Orthorhombic Li2AgCl3 from first principles

The starting structure is that of LiCl (Fm-3m), with 1/3 of the Li replaced by Ag in one ordered arrangement.

VASP relaxed the cell in PBEsol, with PBE PAW potentials (Li_sv, Cl, Ag), a 520 eV cutoff, Gaussian smearing of 0.02 eV. That geometry also served for G0W0@PBE (VASP). A copy was also relaxed with the machine-learned potential MACE-MPA-0+D3(BJ).

Computing times, on virtual CPUs of a shared server
Method | k-points | One run
PBEsol (VASP) | 7×7×7 | 79 s on 1 CPU
r2SCAN+D3(BJ) (VASP) | 7×7×7 | 5.3 min on 1 CPU
HSE06 (VASP) | 4×4×4 | 2.4 min on 4 CPUs
G0W0@PBE (VASP) | 3×3×3 | 5.7 min on 16 CPUs
MACE-MPA-0+D3(BJ) | n/a | under 1 s on 1 CPU
One run is the wall time to compute the 6-atom cell from scratch, at fixed geometry with those k-points, plus any analysis of its bands, orbitals and charges, which differs between methods.

The G0W0@PBE k-mesh misses a band edge, which was reached by a step of 0.37 eV along the PBEsol bands.

The crystal is orthorhombic (Immm). Its primitive cell in POSCAR format:
Li2AgCl3
1.0
0 0 -3.6721
0 -5.2371 0
-5.5931 2.6185 1.8361
Li Cl Ag
2 3 1
Direct
0.3329 0.3329 0.6657
0.6671 0.6671 0.3343
0 0.5 0
0.3194 0.8194 0.6389
0.6806 0.1806 0.3611
0 0 0

Li has 6 Cl at 2.50 to 2.62 Å; Ag has 6 Cl at 2.62 to 2.73 Å.

Property | Method and value
Band gap (eV) | PBEsol gives 2.50, G0W0@PBE gives 4.47
Formation energy (eV/atom) | PBEsol gives −1.372, MACE-MPA-0+D3(BJ) gives −1.525
Volume per atom (Å³) | PBEsol gives 17.93, MACE-MPA-0+D3(BJ) gives 18.18
Mean static permittivity | PBEsol gives 19.0
Bulk modulus (GPa) | PBEsol gives 41, MACE-MPA-0+D3(BJ) gives 42
Harmonic-mean electron mass (m_e) | PBEsol gives 0.421

In PBEsol the gap is indirect; the valence edge is mainly Ag d and Cl p; the conduction edge is mainly Ag s and Cl s.

At 0 K, PBEsol finds no imaginary vibration at the zone centre.